Relaxed structures: SbOBr

Biaxial strain was applied to SbOBr in the (001) plane. Positive strain is tensile. The atoms and the rest of the lattice relaxed, so that the only stress is the imposed one.

SbOBr (P4/nmm), relaxed in vdW-DF-cx (SIESTA) (doubtful: it relaxed to a cell whose proportions differ from the given one's by over 8%):
{"group": "P4/nmm", "origin": 2, "cell": {"a": 3.864, "c": 7.966}, "sites": [["Br", "2c", 0.25, 0.25, 0.3458], ["O", "2a", 0.25, 0.75, 0], ["Sb", "2c", 0.25, 0.25, 0.8442]]}

SbOBr (P4/nmm), +1.5% biaxial strain in the (001) plane, relaxed in HSE06+D3 (VASP):
{"group": "P4/nmm", "origin": 2, "cell": {"a": 3.832, "c": 8.372}, "sites": [["Br", "2c", 0.25, 0.25, 0.3248], ["O", "2a", 0.25, 0.75, 0], ["Sb", "2c", 0.25, 0.25, 0.8582]]}

SbOBr (P4/nmm), +1.5% biaxial strain in the (001) plane, relaxed in rev-vdW-DF2 (VASP):
{"group": "P4/nmm", "origin": 2, "cell": {"a": 3.883, "c": 8.05}, "sites": [["Br", "2c", 0.25, 0.25, 0.3388], ["O", "2a", 0.25, 0.75, 0], ["Sb", "2c", 0.25, 0.25, 0.8508]]}

SbOBr (P4/nmm), +1.5% biaxial strain in the (001) plane, relaxed in r2SCAN+D3(BJ) (VASP):
{"group": "P4/nmm", "origin": 2, "cell": {"a": 3.851, "c": 8.071}, "sites": [["Br", "2c", 0.25, 0.25, 0.3357], ["O", "2a", 0.25, 0.75, 0], ["Sb", "2c", 0.25, 0.25, 0.8528]]}

SbOBr (P4/nmm), +1.5% biaxial strain in the (001) plane, relaxed in r2SCAN+rVV10 (VASP):
{"group": "P4/nmm", "origin": 2, "cell": {"a": 3.856, "c": 8.057}, "sites": [["Br", "2c", 0.25, 0.25, 0.3364], ["O", "2a", 0.25, 0.75, 0], ["Sb", "2c", 0.25, 0.25, 0.8526]]}

SbOBr (P4/nmm), +1.5% biaxial strain in the (001) plane, relaxed in vdW-DF-cx (SIESTA) (doubtful: it relaxed to a cell whose proportions differ from the given one's by over 8%):
{"group": "P4/nmm", "origin": 2, "cell": {"a": 3.922, "c": 7.793}, "sites": [["Br", "2c", 0.25, 0.25, 0.3464], ["O", "2a", 0.25, 0.75, 0], ["Sb", "2c", 0.25, 0.25, 0.8434]]}

SbOBr (P4/nmm), +3% biaxial strain in the (001) plane, relaxed in HSE06+D3 (VASP):
{"group": "P4/nmm", "origin": 2, "cell": {"a": 3.889, "c": 8.215}, "sites": [["Br", "2c", 0.25, 0.25, 0.3253], ["O", "2a", 0.25, 0.75, 0], ["Sb", "2c", 0.25, 0.25, 0.8581]]}

SbOBr (P4/nmm), +3% biaxial strain in the (001) plane, relaxed in rev-vdW-DF2 (VASP):
{"group": "P4/nmm", "origin": 2, "cell": {"a": 3.94, "c": 7.885}, "sites": [["Br", "2c", 0.25, 0.25, 0.3396], ["O", "2a", 0.25, 0.75, 0], ["Sb", "2c", 0.25, 0.25, 0.8503]]}

SbOBr (P4/nmm), +3% biaxial strain in the (001) plane, relaxed in r2SCAN+D3(BJ) (VASP):
{"group": "P4/nmm", "origin": 2, "cell": {"a": 3.908, "c": 7.92}, "sites": [["Br", "2c", 0.25, 0.25, 0.3361], ["O", "2a", 0.25, 0.75, 0], ["Sb", "2c", 0.25, 0.25, 0.8527]]}

SbOBr (P4/nmm), +3% biaxial strain in the (001) plane, relaxed in r2SCAN+rVV10 (VASP):
{"group": "P4/nmm", "origin": 2, "cell": {"a": 3.913, "c": 7.906}, "sites": [["Br", "2c", 0.25, 0.25, 0.3368], ["O", "2a", 0.25, 0.75, 0], ["Sb", "2c", 0.25, 0.25, 0.8525]]}

SbOBr (P4/nmm), +3% biaxial strain in the (001) plane, relaxed in vdW-DF-cx (SIESTA) (doubtful: it relaxed to a cell whose proportions differ from the given one's by over 8%):
{"group": "P4/nmm", "origin": 2, "cell": {"a": 3.98, "c": 7.624}, "sites": [["Br", "2c", 0.25, 0.25, 0.3471], ["O", "2a", 0.25, 0.75, 0], ["Sb", "2c", 0.25, 0.25, 0.8427]]}

SbOBr (P4/nmm), +4.5% biaxial strain in the (001) plane, relaxed in HSE06+D3 (VASP):
{"group": "P4/nmm", "origin": 2, "cell": {"a": 3.945, "c": 8.059}, "sites": [["Br", "2c", 0.25, 0.25, 0.3258], ["O", "2a", 0.25, 0.75, 0], ["Sb", "2c", 0.25, 0.25, 0.8583]]}

SbOBr (P4/nmm), +4.5% biaxial strain in the (001) plane, relaxed in rev-vdW-DF2 (VASP):
{"group": "P4/nmm", "origin": 2, "cell": {"a": 3.997, "c": 7.72}, "sites": [["Br", "2c", 0.25, 0.25, 0.3405], ["O", "2a", 0.25, 0.75, 0], ["Sb", "2c", 0.25, 0.25, 0.8501]]}

SbOBr (P4/nmm), +4.5% biaxial strain in the (001) plane, relaxed in r2SCAN+D3(BJ) (VASP):
{"group": "P4/nmm", "origin": 2, "cell": {"a": 3.965, "c": 7.77}, "sites": [["Br", "2c", 0.25, 0.25, 0.3365], ["O", "2a", 0.25, 0.75, 0], ["Sb", "2c", 0.25, 0.25, 0.8529]]}

SbOBr (P4/nmm), +4.5% biaxial strain in the (001) plane, relaxed in r2SCAN+rVV10 (VASP):
{"group": "P4/nmm", "origin": 2, "cell": {"a": 3.97, "c": 7.755}, "sites": [["Br", "2c", 0.25, 0.25, 0.3371], ["O", "2a", 0.25, 0.75, 0], ["Sb", "2c", 0.25, 0.25, 0.8526]]}

SbOBr (P4/nmm), +4.5% biaxial strain in the (001) plane, relaxed in vdW-DF-cx (SIESTA) (doubtful: it relaxed to a cell whose proportions differ from the given one's by over 8%):
{"group": "P4/nmm", "origin": 2, "cell": {"a": 4.038, "c": 7.461}, "sites": [["Br", "2c", 0.25, 0.25, 0.3475], ["O", "2a", 0.25, 0.75, 0], ["Sb", "2c", 0.25, 0.25, 0.8423]]}

SbOBr (P4/nmm), +4.5% biaxial strain in the (001) plane, other dimensions held, relaxed in HSE06+D3 (VASP):
{"group": "P4/nmm", "origin": 2, "cell": {"a": 3.945, "c": 8.52}, "sites": [["Br", "2c", 0.25, 0.25, 0.3114], ["O", "2a", 0.25, 0.75, 0], ["Sb", "2c", 0.25, 0.25, 0.8656]]}

SbOBr (P4/nmm), +4.5% biaxial strain in the (001) plane, other dimensions held, relaxed in rev-vdW-DF2 (VASP):
{"group": "P4/nmm", "origin": 2, "cell": {"a": 3.997, "c": 8.214}, "sites": [["Br", "2c", 0.25, 0.25, 0.3259], ["O", "2a", 0.25, 0.75, 0], ["Sb", "2c", 0.25, 0.25, 0.8586]]}

SbOBr (P4/nmm), +4.5% biaxial strain in the (001) plane, other dimensions held, relaxed in r2SCAN+D3(BJ) (VASP):
{"group": "P4/nmm", "origin": 2, "cell": {"a": 3.965, "c": 8.225}, "sites": [["Br", "2c", 0.25, 0.25, 0.3231], ["O", "2a", 0.25, 0.75, 0], ["Sb", "2c", 0.25, 0.25, 0.8604]]}

SbOBr (P4/nmm), +4.5% biaxial strain in the (001) plane, other dimensions held, relaxed in r2SCAN+rVV10 (VASP):
{"group": "P4/nmm", "origin": 2, "cell": {"a": 3.97, "c": 8.209}, "sites": [["Br", "2c", 0.25, 0.25, 0.3239], ["O", "2a", 0.25, 0.75, 0], ["Sb", "2c", 0.25, 0.25, 0.8601]]}

SbOBr (P4/nmm), +4.5% biaxial strain in the (001) plane, other dimensions held, relaxed in vdW-DF-cx (SIESTA) (doubtful: it relaxed to a cell whose proportions differ from the given one's by over 8%):
{"group": "P4/nmm", "origin": 2, "cell": {"a": 4.038, "c": 7.965}, "sites": [["Br", "2c", 0.25, 0.25, 0.3331], ["O", "2a", 0.25, 0.75, 0], ["Sb", "2c", 0.25, 0.25, 0.8515]]}
